Relaxed structures: GaAl5N6

Films of GaAl5N6 with (10-10) faces were cut to different thicknesses. Each has the bulk's composition, and bare surfaces. Indices refer to the conventional cell of the ordered crystal (P31m). On the hexagonal axes of the simpler crystal in which Al and Ga aren't told apart, (10-10) is of the type {11-20}. The in-plane lattice was held at the bulk's, and all atoms relaxed.

The (10-10) surface of GaAl5N6 (P31m), 4.7 Å film, relaxed in PBE (VASP):
12
Lattice="5.4419 0 0 0 5.0615 0 0 0 16.2297" pbc="T T F"
N 3.631 1.863 6.483
N 0.013 4.397 6.561
Al 3.811 0.084 6.705
Al 5.267 2.614 6.704
N 0.857 1.877 8.115
Ga 2.709 2.494 8.115
N 2.728 4.48 8.115
Al 0.913 5.018 8.115
Al 3.811 0.084 9.524
Al 5.267 2.614 9.525
N 3.631 1.863 9.747
N 0.013 4.397 9.669

The (10-10) surface of GaAl5N6 (P31m), 9.4 Å film, relaxed in PBE (VASP):
24
Lattice="5.4419 0 0 0 5.0615 0 0 0 20.9425" pbc="T T F"
N 3.638 1.87 6.481
N 5.435 4.403 6.578
Al 3.805 0.1 6.742
Al 5.261 2.626 6.736
N 0.86 1.89 8.099
Ga 2.709 2.517 8.052
N 2.721 4.495 8.112
Al 0.909 5.041 8.071
N 3.651 1.9 9.72
Al 0.002 2.52 9.701
N 0.015 4.436 9.684
Al 3.646 5.048 9.712
N 0.93 1.9 11.223
Al 2.723 2.52 11.241
Al 0.925 5.048 11.231
N 2.736 4.436 11.259
N 3.581 1.89 12.843
N 0 4.495 12.831
Ga 5.43 2.517 12.891
Al 3.63 5.041 12.872
Al 1.084 0.1 14.2
Al 2.54 2.626 14.207
N 2.714 4.403 14.365
N 0.917 1.87 14.461

The (10-10) surface of GaAl5N6 (P31m), 14.1 Å film, relaxed in PBE (VASP):
36
Lattice="5.4419 0 0 0 5.0615 0 0 0 25.6554" pbc="T T F"
N 3.635 1.873 6.479
N 5.432 4.406 6.578
Al 3.802 0.103 6.742
Al 5.258 2.629 6.732
N 0.858 1.893 8.095
Ga 2.707 2.52 8.051
N 2.718 4.499 8.112
Al 0.906 5.044 8.072
N 3.649 1.905 9.718
Al 5.441 2.525 9.693
N 0.013 4.441 9.686
Al 3.643 5.052 9.71
N 0.937 1.902 11.212
Al 0.919 5.052 11.244
Al 2.726 2.523 11.25
N 2.726 4.437 11.259
N 3.58 1.903 12.828
Ga 0.004 2.527 12.828
N 0.007 4.509 12.828
Al 3.622 5.053 12.828
N 0.937 1.902 14.444
Al 2.726 2.523 14.405
N 2.726 4.437 14.396
Al 0.919 5.052 14.411
N 3.649 1.905 15.937
Al 3.643 5.052 15.945
Al 5.441 2.525 15.962
N 0.013 4.441 15.969
N 2.718 4.499 17.543
N 0.858 1.893 17.56
Ga 2.707 2.52 17.605
Al 0.906 5.044 17.583
Al 3.802 0.103 18.913
Al 5.258 2.629 18.923
N 5.432 4.406 19.077
N 3.635 1.873 19.177
